Relaxed structures: Mn4Fe3Ni5

In Mn4Fe3Ni5, one Ni atom in 15 (site 5 of 5) was replaced by Al or Pd. All runs used one cell of 36 atoms, in which the atoms and the lattice relaxed.

Mn4Fe3Ni5 (Cm), spin-polarized, not the ground state, relaxed in r2SCAN:
{"group": "Cm", "cell": {"a": 8.284, "b": 3.636, "c": 10.35, "beta": 110.26}, "sites": [["Fe", "2a", 0.1701, 0.5, 0.6653], ["Fe", "2a", 0.3616, 0, 0.3464], ["Fe", "2a", 0.4813, 0.5, 0.9912], ["Mn", "2a", 0.1404, 0.5, 0.9033], ["Mn", "2a", 0.1695, 0.5, 0.1778], ["Mn", "2a", 0.3253, 0, 0.0796], ["Mn", "2a", 0.3391, 0, 0.5855], ["Ni", "2a", 0.0074, 0, 0.4985], ["Ni", "2a", 0.0158, 0, 0.2585], ["Ni", "2a", 0.1746, 0.5, 0.4233], ["Ni", "2a", 0.3214, 0, 0.8262], ["Ni", "2a", 0.4935, 0.5, 0.7443]]}

Mn4Fe3Ni5 (Cm), spin-polarized, not the ground state, relaxed in PBEsol (doubtful):
{"group": "Cm", "cell": {"a": 7.768, "b": 3.475, "c": 9.882, "beta": 107.89}, "sites": [["Fe", "2a", 0.0004, 0, 0.9957], ["Fe", "2a", 0.1672, 0.5, 0.6687], ["Fe", "2a", 0.3324, 0, 0.3351], ["Mn", "2a", 0.167, 0.5, 0.1687], ["Mn", "2a", 0.1711, 0.5, 0.9158], ["Mn", "2a", 0.329, 0, 0.5807], ["Mn", "2a", 0.3331, 0, 0.0861], ["Ni", "2a", 0.0003, 0, 0.2509], ["Ni", "2a", 0.0006, 0, 0.502], ["Ni", "2a", 0.1673, 0.5, 0.4166], ["Ni", "2a", 0.3335, 0, 0.8315], ["Ni", "2a", 0.4983, 0.5, 0.7481]]}

Al substituting for Ni (site 5 of 5) in Mn4Fe3Ni5 (Cm), 1 in 15, spin-polarized, not the ground state, relaxed in r2SCAN:
36
Lattice="4.1431 -5.3561 -0.0217 -4.1431 -5.3561 0.0217 3.3794 0 -9.9379" pbc="T T T"
Fe 3.464 -7.145 -9.89
Fe -0.717 -5.356 -9.873
Fe 3.464 -3.568 -9.89
Mn 1.811 -8.834 -9.012
Mn 1.867 -5.356 -8.968
Mn 1.811 -1.878 -9.012
Ni 0.073 -7.087 -8.189
Ni 4.286 -5.356 -8.209
Ni 0.073 -3.625 -8.189
Ni 2.562 -7.149 -7.372
Ni 2.562 -3.563 -7.372
Al 2.519 0 -7.407
Fe 0.84 -8.857 -6.593
Fe 0.913 -5.356 -6.562
Fe 0.84 -1.855 -6.593
Mn 3.32 -8.907 -5.766
Mn 3.368 -5.356 -5.801
Mn 3.32 -1.805 -5.766
Ni 5.79 -5.356 -4.996
Ni 1.655 -7.132 -4.941
Ni 1.655 -3.58 -4.941
Ni 4.152 -7.145 -4.199
Ni 0 -5.356 -4.21
Ni 4.152 -3.567 -4.199
Fe 2.358 -8.93 -3.426
Fe 2.352 -5.356 -3.424
Fe 2.358 -1.783 -3.426
Ni 0.802 -7.139 -2.595
Ni 4.944 -5.356 -2.638
Ni 0.802 -3.573 -2.595
Mn 3.34 -7.147 -1.781
Mn -0.754 -5.356 -1.773
Mn 3.34 -3.565 -1.781
Mn -2.484 -7.097 -0.825
Mn 1.69 -5.356 -0.772
Mn -2.484 -3.615 -0.825

Al substituting for Ni (site 5 of 5) in Mn4Fe3Ni5 (Cm), 1 in 15, spin-polarized, not the ground state, relaxed in PBEsol (doubtful):
36
Lattice="3.911 -5.218 0.002 -3.911 -5.218 -0.002 3.1359 0 -9.3985" pbc="T T T"
Fe 3.146 -6.961 -9.388
Fe 3.146 -3.475 -9.388
Mn 5.44 -7.016 -8.689
Mn 5.44 -3.42 -8.689
Mn 1.549 -5.218 -8.627
Ni 3.908 -8.709 -7.84
Ni 3.924 -5.218 -7.844
Ni 3.908 -1.727 -7.84
Al 6.248 -5.218 -7.103
Ni 2.353 -6.961 -7.048
Ni 2.353 -3.475 -7.048
Fe 0.767 -8.648 -6.263
Fe 0.767 -1.788 -6.263
Fe 0.828 -5.218 -6.242
Mn 3.151 -5.218 -5.482
Mn -0.754 -6.99 -5.443
Mn -0.754 -3.446 -5.443
Ni 1.574 -6.953 -4.685
Ni 1.574 -3.483 -4.685
Ni 1.576 0 -4.724
Ni 0.004 -8.703 -3.896
Ni -0.009 -5.218 -3.891
Ni 0.004 -1.733 -3.896
Fe -1.565 -6.956 -3.115
Fe 2.346 -5.218 -3.106
Fe -1.565 -3.48 -3.115
Ni 4.697 -5.218 -2.366
Ni 0.781 -6.955 -2.346
Ni 0.781 -3.481 -2.346
Mn -0.776 -8.699 -1.533
Mn -0.79 -5.218 -1.517
Mn -0.776 -1.737 -1.533
Mn 1.563 -8.685 -0.801
Mn 1.579 -5.218 -0.798
Mn 1.563 -1.751 -0.801
Fe -3.878 -5.218 -0.082

Pd substituting for Ni (site 5 of 5) in Mn4Fe3Ni5 (Cm), 1 in 15, spin-polarized, not the ground state, relaxed in r2SCAN:
36
Lattice="4.1527 -5.4929 -0.049 -4.1527 -5.4929 0.049 3.4524 0 -9.7832" pbc="T T T"
Fe 3.564 -7.307 -9.701
Fe 3.564 -3.679 -9.701
Mn 1.939 -9.106 -8.873
Mn 1.939 -1.88 -8.873
Mn 1.907 -5.493 -8.814
Ni 0.194 -7.347 -8.065
Ni 4.289 -5.493 -8.142
Ni 0.194 -3.638 -8.065
Ni 2.626 -7.324 -7.271
Ni 2.626 -3.662 -7.271
Pd -1.528 -5.493 -7.239
Fe 5.04 -7.351 -6.543
Fe 5.04 -3.634 -6.543
Fe 0.942 -5.493 -6.445
Mn 3.386 -9.118 -5.692
Mn 3.406 -5.493 -5.744
Mn 3.386 -1.868 -5.692
Ni 1.681 -7.323 -4.858
Ni 5.817 -5.493 -4.873
Ni 1.681 -3.662 -4.858
Ni 4.187 -7.321 -4.165
Ni 4.187 -3.665 -4.165
Ni 0.021 -5.493 -4.11
Fe 2.348 -9.17 -3.384
Fe 2.357 -5.493 -3.414
Fe 2.348 -1.816 -3.384
Ni 4.861 -5.493 -2.554
Ni 0.772 -7.312 -2.528
Ni 0.772 -3.674 -2.528
Mn 3.34 -7.357 -1.791
Mn 3.34 -3.629 -1.791
Mn -0.805 -5.493 -1.718
Mn -2.458 -7.314 -0.76
Mn 1.726 -5.493 -0.818
Mn -2.458 -3.672 -0.76
Fe -4.055 -5.493 0.045

Pd substituting for Ni (site 5 of 5) in Mn4Fe3Ni5 (Cm), 1 in 15, spin-polarized, not the ground state, relaxed in PBEsol (doubtful):
36
Lattice="3.9137 -5.2356 0.0147 -3.9137 -5.2356 -0.0147 3.1076 0 -9.4499" pbc="T T T"
Fe 3.079 -6.983 -9.423
Fe 3.079 -3.489 -9.423
Mn 5.4 -6.998 -8.691
Mn 1.496 -5.236 -8.675
Mn 5.4 -3.473 -8.691
Ni 3.908 -8.701 -7.879
Ni 3.831 -5.236 -7.874
Ni 3.908 -1.77 -7.879
Ni 2.326 -6.995 -7.073
Pd -1.58 -5.236 -7.085
Ni 2.326 -3.476 -7.073
Fe 4.631 -7.001 -6.297
Fe 0.853 -5.236 -6.321
Fe 4.631 -3.47 -6.297
Mn -0.758 -7.011 -5.452
Mn 3.154 -5.236 -5.467
Mn -0.758 -3.46 -5.452
Ni 1.57 -6.982 -4.728
Ni -2.363 -5.236 -4.699
Ni 1.57 -3.489 -4.728
Ni -0.003 -8.731 -3.92
Ni -0.001 -5.236 -3.937
Ni -0.003 -1.74 -3.92
Fe -1.559 -6.983 -3.15
Fe 2.358 -5.236 -3.156
Fe -1.559 -3.489 -3.15
Ni 0.78 -6.978 -2.372
Ni -3.132 -5.236 -2.379
Ni 0.78 -3.494 -2.372
Mn -0.78 -5.236 -1.61
Mn 3.135 -3.491 -1.592
Mn -0.778 -1.745 -1.607
Mn 1.574 -8.722 -0.823
Mn 1.568 -5.236 -0.813
Mn 1.574 -1.749 -0.823
Fe -3.905 -5.236 -0.036
